Relaxed structures: Si

In pure Si, one Si atom in 64 was replaced by Na or Ir. All runs used one cell of 64 atoms, in which the atoms and the lattice relaxed.

Na substituting for Si in Si (Ia-3), 1 in 64, relaxed in r2SCAN:
{"group": "R3", "cell": {"a": 18.876, "c": 11.482}, "sites": [["Na", "3a", 0, 0, 0.8474], ["Si", "3a", 0, 0, 0.1617], ["Si", "3a", 0, 0, 0.374], ["Si", "3a", 0, 0, 0.5935], ["Si", "9b", 0.0007, 0.5015, 0.848], ["Si", "9b", 0.0013, 0.5038, 0.353], ["Si", "9b", 0.002, 0.5026, 0.6453], ["Si", "9b", 0.0076, 0.1458, 0.8812], ["Si", "9b", 0.0149, 0.6328, 0.8849], ["Si", "9b", 0.0164, 0.1354, 0.3824], ["Si", "9b", 0.0232, 0.6381, 0.3892], ["Si", "9b", 0.0338, 0.2221, 0.7113], ["Si", "9b", 0.0347, 0.2179, 0.2173], ["Si", "9b", 0.0468, 0.3462, 0.4525], ["Si", "9b", 0.0504, 0.8488, 0.4498], ["Si", "9b", 0.0518, 0.3495, 0.9511], ["Si", "9b", 0.0524, 0.86, 0.9493], ["Si", "9b", 0.1318, 0.1138, 0.1182], ["Si", "9b", 0.1328, 0.1164, 0.6161], ["Si", "9b", 0.1497, 0.7001, 0.9496], ["Si", "9b", 0.1596, 0.7026, 0.4558], ["Si", "9b", 0.1669, 0.335, 0.4834], ["Si", "9b", 0.1793, 0.4605, 0.721], ["Si", "9b", 0.1819, 0.4645, 0.2148]]}

Na substituting for Si in Si (Ia-3), 1 in 64, relaxed in PBEsol:
{"group": "R3", "cell": {"a": 18.726, "c": 11.411}, "sites": [["Na", "3a", 0, 0, 0.0996], ["Si", "3a", 0, 0, 0.4127], ["Si", "3a", 0, 0, 0.6248], ["Si", "3a", 0, 0, 0.842], ["Si", "9b", 0.0005, 0.5016, 0.0963], ["Si", "9b", 0.0028, 0.5073, 0.6057], ["Si", "9b", 0.0038, 0.5042, 0.8909], ["Si", "9b", 0.0125, 0.6314, 0.1363], ["Si", "9b", 0.016, 0.1351, 0.631], ["Si", "9b", 0.024, 0.7192, 0.978], ["Si", "9b", 0.0341, 0.2228, 0.9589], ["Si", "9b", 0.0351, 0.2184, 0.4666], ["Si", "9b", 0.0459, 0.3445, 0.7048], ["Si", "9b", 0.0496, 0.8469, 0.6989], ["Si", "9b", 0.0513, 0.3475, 0.2033], ["Si", "9b", 0.0547, 0.866, 0.1989], ["Si", "9b", 0.1313, 0.1131, 0.3679], ["Si", "9b", 0.132, 0.1172, 0.8655], ["Si", "9b", 0.1433, 0.0005, 0.1272], ["Si", "9b", 0.1499, 0.7008, 0.1983], ["Si", "9b", 0.1675, 0.3355, 0.733], ["Si", "9b", 0.1687, 0.7058, 0.7109], ["Si", "9b", 0.1768, 0.4573, 0.9716], ["Si", "9b", 0.1813, 0.4641, 0.4631]]}

Na substituting for Si in Si (Ia-3), 1 in 64, relaxed in r2SCAN+rVV10:
{"group": "R3", "cell": {"a": 18.835, "c": 11.465}, "sites": [["Na", "3a", 0, 0, 0.847], ["Si", "3a", 0, 0, 0.1615], ["Si", "3a", 0, 0, 0.3739], ["Si", "3a", 0, 0, 0.5936], ["Si", "9b", 0.0007, 0.5015, 0.8481], ["Si", "9b", 0.0014, 0.5041, 0.3532], ["Si", "9b", 0.0022, 0.5027, 0.645], ["Si", "9b", 0.0068, 0.1453, 0.8808], ["Si", "9b", 0.0147, 0.6327, 0.8851], ["Si", "9b", 0.0163, 0.1353, 0.3821], ["Si", "9b", 0.0236, 0.6385, 0.3897], ["Si", "9b", 0.0339, 0.222, 0.711], ["Si", "9b", 0.0348, 0.2178, 0.2171], ["Si", "9b", 0.0467, 0.3462, 0.4526], ["Si", "9b", 0.0503, 0.8486, 0.4498], ["Si", "9b", 0.0517, 0.3493, 0.9512], ["Si", "9b", 0.0525, 0.8605, 0.9495], ["Si", "9b", 0.1316, 0.1138, 0.1183], ["Si", "9b", 0.1326, 0.1165, 0.6161], ["Si", "9b", 0.1498, 0.7003, 0.9497], ["Si", "9b", 0.1605, 0.7029, 0.4565], ["Si", "9b", 0.1669, 0.335, 0.4832], ["Si", "9b", 0.179, 0.4602, 0.7211], ["Si", "9b", 0.1819, 0.4645, 0.2147]]}

Ir substituting for Si in Si (Ia-3), 1 in 64, relaxed in r2SCAN:
{"group": "R3", "cell": {"a": 18.802, "c": 11.441}, "sites": [["Ir", "3a", 0, 0, 0.1379], ["Si", "3a", 0, 0, 0.3731], ["Si", "3a", 0, 0, 0.5819], ["Si", "3a", 0, 0, 0.9346], ["Si", "9b", 0.0008, 0.5004, 0.6017], ["Si", "9b", 0.0013, 0.5008, 0.3987], ["Si", "9b", 0.0013, 0.5003, 0.8982], ["Si", "9b", 0.0132, 0.1308, 0.1302], ["Si", "9b", 0.0145, 0.6323, 0.6323], ["Si", "9b", 0.016, 0.1315, 0.6286], ["Si", "9b", 0.0172, 0.6334, 0.1336], ["Si", "9b", 0.0338, 0.2153, 0.9633], ["Si", "9b", 0.0347, 0.218, 0.4662], ["Si", "9b", 0.0484, 0.8507, 0.1987], ["Si", "9b", 0.0492, 0.3485, 0.1992], ["Si", "9b", 0.0492, 0.851, 0.7027], ["Si", "9b", 0.0511, 0.3506, 0.6989], ["Si", "9b", 0.1301, 0.1158, 0.8726], ["Si", "9b", 0.1355, 0.1169, 0.3671], ["Si", "9b", 0.1489, 0.7005, 0.7], ["Si", "9b", 0.1516, 0.7018, 0.2026], ["Si", "9b", 0.1667, 0.8325, 0.4346], ["Si", "9b", 0.1799, 0.4644, 0.9645], ["Si", "9b", 0.1861, 0.4691, 0.464]]}

Ir substituting for Si in Si (Ia-3), 1 in 64, relaxed in PBEsol:
{"group": "R3", "cell": {"a": 18.674, "c": 11.372}, "sites": [["Ir", "3a", 0, 0, 0.1417], ["Si", "3a", 0, 0, 0.3658], ["Si", "3a", 0, 0, 0.5768], ["Si", "3a", 0, 0, 0.9363], ["Si", "9b", 0.0013, 0.5006, 0.3981], ["Si", "9b", 0.0014, 0.501, 0.604], ["Si", "9b", 0.003, 0.5017, 0.8968], ["Si", "9b", 0.009, 0.1285, 0.1285], ["Si", "9b", 0.0141, 0.6322, 0.6329], ["Si", "9b", 0.0152, 0.1307, 0.6265], ["Si", "9b", 0.0167, 0.6331, 0.1342], ["Si", "9b", 0.0343, 0.2137, 0.9614], ["Si", "9b", 0.0349, 0.219, 0.4665], ["Si", "9b", 0.048, 0.8529, 0.1989], ["Si", "9b", 0.0482, 0.3459, 0.2006], ["Si", "9b", 0.049, 0.8504, 0.7032], ["Si", "9b", 0.0512, 0.3509, 0.6987], ["Si", "9b", 0.1286, 0.1163, 0.8734], ["Si", "9b", 0.1359, 0.1163, 0.3686], ["Si", "9b", 0.1506, 0.7012, 0.701], ["Si", "9b", 0.1528, 0.703, 0.2042], ["Si", "9b", 0.167, 0.8323, 0.4359], ["Si", "9b", 0.1771, 0.4626, 0.9639], ["Si", "9b", 0.1868, 0.4698, 0.4623]]}

Ir substituting for Si in Si (Ia-3), 1 in 64, relaxed in r2SCAN+rVV10:
{"group": "R3", "cell": {"a": 18.765, "c": 11.421}, "sites": [["Ir", "3a", 0, 0, 0.1385], ["Si", "3a", 0, 0, 0.3722], ["Si", "3a", 0, 0, 0.5816], ["Si", "3a", 0, 0, 0.9347], ["Si", "9b", 0.0008, 0.5004, 0.6019], ["Si", "9b", 0.0013, 0.5008, 0.3985], ["Si", "9b", 0.0015, 0.5004, 0.898], ["Si", "9b", 0.0128, 0.1306, 0.13], ["Si", "9b", 0.0144, 0.6322, 0.6323], ["Si", "9b", 0.0159, 0.1314, 0.6285], ["Si", "9b", 0.0171, 0.6334, 0.1336], ["Si", "9b", 0.0339, 0.2151, 0.9631], ["Si", "9b", 0.0348, 0.2181, 0.4662], ["Si", "9b", 0.0483, 0.8508, 0.1988], ["Si", "9b", 0.0491, 0.3482, 0.1993], ["Si", "9b", 0.0492, 0.8509, 0.7027], ["Si", "9b", 0.051, 0.3505, 0.6988], ["Si", "9b", 0.1299, 0.1159, 0.8726], ["Si", "9b", 0.1355, 0.1169, 0.3674], ["Si", "9b", 0.1491, 0.7006, 0.7], ["Si", "9b", 0.1517, 0.7019, 0.2027], ["Si", "9b", 0.1668, 0.8325, 0.4348], ["Si", "9b", 0.1797, 0.4642, 0.9644], ["Si", "9b", 0.1861, 0.4692, 0.4639]]}
